Relaxed structures: InGaAsSb

Films of InGaAsSb with (11-20) faces were cut to different thicknesses. Each has the bulk's composition, and bare surfaces. Indices refer to the conventional cell of the ordered crystal (P3m1). The in-plane lattice was held at the bulk's, and all atoms relaxed.

InGaAsSb (P3m1), relaxed in PBE (GPAW):
{"group": "P3m1", "cell": {"a": 4.365, "c": 7.197}, "sites": [["As", "1a", 0, 0, 0.8625], ["Ga", "1a", 0, 0, 0.5134], ["In", "1c", "2/3", "1/3", 0.9878], ["Sb", "1c", "2/3", "1/3", 0.386]]}

The (11-20) surface of InGaAsSb (P3m1), 4.4 Å film, relaxed in PBE (GPAW):
8
Lattice="7.1968 0 0 0 7.5609 0 0 0 15.1862" pbc="T T F"
Sb 4.53 6.211 6.198
As 1.144 3.88 6.277
Ga 3.383 4.064 7.263
In 7.137 6.007 7.278
Ga 3.383 0.284 7.923
In 7.137 2.227 7.908
As 1.144 0.1 8.909
Sb 4.53 2.431 8.988

The (11-20) surface of InGaAsSb (P3m1), 6.6 Å film, relaxed in PBE (GPAW):
12
Lattice="7.1968 0 0 0 7.5609 0 0 0 17.3724" pbc="T T F"
Sb 4.403 6.489 6.237
As 1.051 3.632 6.298
In 7.101 5.927 6.904
Ga 3.353 4.164 6.957
As 1.096 0.003 8.686
Sb 4.544 2.47 8.686
In 0.282 2.623 8.686
Ga 3.648 7.406 8.686
Ga 3.353 4.164 10.416
In 7.101 5.927 10.469
As 1.051 3.632 11.074
Sb 4.403 6.489 11.136

The (11-20) surface of InGaAsSb (P3m1), 8.7 Å film, relaxed in PBE (GPAW):
16
Lattice="7.1968 0 0 0 7.5609 0 0 0 19.5586" pbc="T T F"
Sb 4.402 6.439 6.215
As 1.034 3.684 6.306
Ga 3.313 4.18 7.049
In 7.055 5.921 7.038
In 0.204 2.567 8.587
Ga 3.604 7.478 8.573
As 1.076 0.013 8.715
Sb 4.504 2.482 8.728
As 1.076 3.794 10.844
Sb 4.504 6.262 10.831
Ga 3.604 3.698 10.986
In 0.204 6.347 10.971
Ga 3.313 0.4 12.51
In 7.055 2.14 12.521
Sb 4.402 2.659 13.344
As 1.034 7.464 13.252
